Relaxed structures: Sr3RuC4

Films of Sr3RuC4 with (010) faces were cut to different thicknesses. Each has the bulk's composition, and bare surfaces. Indices refer to the conventional cell of the ordered crystal (C2/m). The in-plane lattice was held at the bulk's, and all atoms relaxed.

Sr3RuC4 (C2/m), relaxed in PBEsol:
{"group": "C2/m", "cell": {"a": 16.247, "b": 3.742, "c": 4.844, "beta": 102.07}, "sites": [["C", "4i", 0.1001, 0.5, 0.3237], ["C", "4i", 0.1607, 0.5, 0.1868], ["Ru", "2d", 0, 0.5, 0.5], ["Sr", "2a", 0, 0, 0], ["Sr", "4i", 0.1688, 0, 0.712]]}

The (010) surface of Sr3RuC4 (C2/m), 3.7 Å film, relaxed in r2SCAN:
16
Lattice="16.2513 -0.0339 0 -0.4565 4.815 0 0 0 14.8711" pbc="T T F"
Sr 7.897 2.391 5.22
Sr 4.853 0.216 6.22
Sr 10.942 4.565 6.22
Ru 8.126 -0.017 6.78
C 9.556 1.358 7
C 6.239 3.423 7
C 10.554 2.15 7.128
C 5.241 2.631 7.128
C 13.595 0.206 7.743
C 2.2 4.575 7.743
C 14.593 0.999 7.871
C 1.202 3.782 7.871
Ru -0.228 2.408 8.091
Sr 3.045 2.175 8.652
Sr 12.75 2.607 8.652
Sr 0 0 9.651

The (010) surface of Sr3RuC4 (C2/m), 3.7 Å film, relaxed in PBEsol:
16
Lattice="15.9545 -0.0042 0 -0.4393 4.8242 0 0 0 14.8711" pbc="T T F"
Sr 7.758 2.41 5.411
Sr 4.735 0.208 6.224
Sr 10.78 4.613 6.224
Ru 7.977 -0.002 6.935
C 9.411 1.349 7.088
C 10.379 2.201 7.075
C 5.136 2.619 7.075
C 6.104 3.471 7.088
C 13.333 0.205 7.796
C 14.301 1.057 7.783
C 1.214 3.763 7.783
C 2.182 4.616 7.796
Ru -0.22 2.412 7.936
Sr 3.023 2.203 8.647
Sr 12.492 2.618 8.647
Sr 0 0 9.46

The (010) surface of Sr3RuC4 (C2/m), 5.6 Å film, relaxed in r2SCAN:
24
Lattice="16.2513 -0.0339 0 -0.4565 4.815 0 0 0 16.7423" pbc="T T F"
Sr 10.916 0.073 6.429
Sr 4.879 4.708 6.429
Sr 7.897 2.391 6.54
C 13.431 0.469 6.734
C 14.431 1.239 6.71
C 1.364 3.542 6.71
C 2.364 4.312 6.734
Ru -0.228 2.408 7.161
Sr 0 0 8.371
Ru 8.126 -0.017 8.371
C 9.555 1.352 8.371
Sr 2.755 1.885 8.371
C 5.439 2.389 8.371
C 10.356 2.392 8.371
Sr 13.039 2.896 8.371
C 6.24 3.429 8.371
Ru -0.228 2.408 9.581
C 13.431 0.469 10.009
C 14.431 1.239 10.032
C 1.364 3.542 10.032
C 2.364 4.312 10.009
Sr 7.897 2.391 10.202
Sr 10.916 0.073 10.313
Sr 4.879 4.708 10.313

The (010) surface of Sr3RuC4 (C2/m), 5.6 Å film, relaxed in PBEsol:
24
Lattice="15.9545 -0.0042 0 -0.4393 4.8242 0 0 0 16.7423" pbc="T T F"
Sr 10.689 0.049 6.494
Sr 4.826 4.771 6.494
Sr 7.758 2.41 6.55
C 14.175 1.264 6.725
C 1.341 3.556 6.725
C 13.186 0.466 6.781
C 2.329 4.354 6.781
Ru -0.22 2.412 7.17
Sr 0 0 8.371
Ru 7.977 -0.002 8.371
C 9.362 1.399 8.371
Sr 2.726 1.921 8.371
C 5.41 2.322 8.371
C 10.105 2.498 8.371
Sr 12.789 2.899 8.371
C 6.153 3.421 8.371
Ru -0.22 2.412 9.572
C 13.186 0.466 9.962
C 14.175 1.264 10.018
C 1.341 3.556 10.018
C 2.329 4.354 9.962
Sr 10.689 0.049 10.248
Sr 7.758 2.41 10.192
Sr 4.826 4.771 10.248

The (010) surface of Sr3RuC4 (C2/m), 7.5 Å film, relaxed in r2SCAN:
32
Lattice="16.2513 -0.0339 0 -0.4565 4.815 0 0 0 18.6134" pbc="T T F"
Sr 7.897 2.391 5.974
Sr 4.866 0.156 6.215
Sr 10.928 4.625 6.215
C 14.531 1.019 7.285
C 1.264 3.762 7.285
Ru -0.228 2.408 7.359
C 13.562 0.206 7.471
C 10.513 2.22 7.475
C 5.281 2.561 7.475
C 2.233 4.576 7.471
C 9.662 1.268 7.674
C 6.133 3.513 7.674
Ru 8.126 -0.017 7.81
Sr 2.6 2.16 8.748
Sr 13.195 2.621 8.748
Sr 0 0 8.999
Sr 7.897 2.391 9.614
Sr 5.298 0.231 9.865
Sr 10.497 4.551 9.865
Ru -0.228 2.408 10.803
C 14.487 1.088 10.939
C 1.308 3.693 10.939
C 13.635 0.136 11.138
C 10.587 2.151 11.142
C 5.208 2.63 11.142
C 2.16 4.645 11.138
Ru 8.126 -0.017 11.254
C 9.618 1.337 11.328
C 6.177 3.444 11.328
Sr 3.031 2.235 12.399
Sr 12.764 2.546 12.399
Sr 0 0 12.64

The (010) surface of Sr3RuC4 (C2/m), 7.5 Å film, relaxed in PBEsol:
32
Lattice="15.9545 -0.0042 0 -0.4393 4.8242 0 0 0 18.6134" pbc="T T F"
Sr 7.758 2.41 6.012
Sr 4.78 0.168 6.252
Sr 10.736 4.652 6.252
C 14.26 1.058 7.354
C 10.313 2.264 7.446
Ru -0.22 2.412 7.434
C 5.203 2.556 7.446
C 1.255 3.762 7.354
C 13.297 0.228 7.553
C 2.218 4.592 7.553
C 9.485 1.286 7.68
C 6.03 3.534 7.68
Ru 7.977 -0.002 7.854
Sr 2.589 2.173 8.782
Sr 12.926 2.647 8.782
Sr 0 0 9.029
Sr 7.758 2.41 9.584
Sr 5.168 0.237 9.831
Sr 10.347 4.583 9.831
Ru -0.22 2.412 10.759
C 14.227 1.12 10.934
C 1.288 3.7 10.934
C 10.415 2.178 11.061
C 5.1 2.642 11.061
Ru 7.977 -0.002 11.179
C 13.399 0.142 11.168
C 2.116 4.678 11.168
C 9.452 1.348 11.26
C 6.063 3.472 11.26
Sr 2.978 2.242 12.362
Sr 12.537 2.578 12.362
Sr 0 0 12.601

The (010) surface of Sr3RuC4 (C2/m), 9.4 Å film, relaxed in r2SCAN:
40
Lattice="16.2513 -0.0339 0 -0.4565 4.815 0 0 0 20.4846" pbc="T T F"
Sr 5.189 0.044 6.41
Sr 10.606 4.737 6.41
Sr 7.897 2.391 6.544
C 14.501 1.06 6.671
C 1.294 3.721 6.671
C 13.528 0.248 6.778
Ru -0.228 2.408 6.782
C 2.267 4.533 6.778
C 10.451 2.292 8.135
C 5.344 2.489 8.135
C 9.613 1.309 8.268
Sr 2.552 2.087 8.281
Sr 13.243 2.694 8.281
C 6.182 3.472 8.268
Sr 0 0 8.396
Ru 8.126 -0.017 8.366
Sr 5.364 0.114 10.242
C 13.518 0.234 10.242
C 14.451 1.107 10.242
Ru -0.228 2.408 10.242
Sr 7.897 2.391 10.242
C 1.344 3.674 10.242
C 2.277 4.547 10.242
Sr 10.431 4.667 10.242
Sr 0 0 12.088
Ru 8.126 -0.017 12.119
C 9.613 1.309 12.217
Sr 2.552 2.087 12.203
Sr 13.243 2.694 12.203
C 6.182 3.472 12.217
C 10.451 2.292 12.349
C 5.344 2.489 12.349
C 13.528 0.248 13.706
Ru -0.228 2.408 13.703
C 2.267 4.533 13.706
C 14.501 1.06 13.813
C 1.294 3.721 13.813
Sr 7.897 2.391 13.941
Sr 5.189 0.044 14.074
Sr 10.606 4.737 14.074

The (010) surface of Sr3RuC4 (C2/m), 9.4 Å film, relaxed in PBEsol:
40
Lattice="15.9545 -0.0042 0 -0.4393 4.8242 0 0 0 20.4846" pbc="T T F"
Sr 5.136 0.061 6.495
Sr 10.379 4.759 6.495
Sr 7.758 2.41 6.589
C 14.234 1.103 6.78
C 1.281 3.717 6.78
C 13.261 0.277 6.861
Ru -0.22 2.412 6.939
C 2.254 4.543 6.861
C 5.298 2.443 8.162
C 10.217 2.377 8.162
C 9.422 1.346 8.302
Sr 2.546 2.073 8.321
Sr 12.969 2.747 8.321
C 6.093 3.474 8.302
Ru 7.977 -0.002 8.399
Sr 0 0 8.462
Sr 5.282 0.129 10.242
C 13.294 0.213 10.242
C 14.178 1.145 10.242
Ru -0.22 2.412 10.242
Sr 7.758 2.41 10.242
C 1.337 3.675 10.242
C 2.221 4.607 10.242
Sr 10.234 4.691 10.242
Sr 0 0 12.022
Ru 7.977 -0.002 12.086
C 9.422 1.346 12.182
Sr 2.546 2.073 12.163
Sr 12.969 2.747 12.163
C 6.093 3.474 12.182
C 5.298 2.443 12.322
C 10.217 2.377 12.322
Ru -0.22 2.412 13.545
C 13.261 0.277 13.623
C 2.254 4.543 13.623
C 14.234 1.103 13.705
C 1.281 3.717 13.705
Sr 7.758 2.41 13.896
Sr 5.136 0.061 13.989
Sr 10.379 4.759 13.989
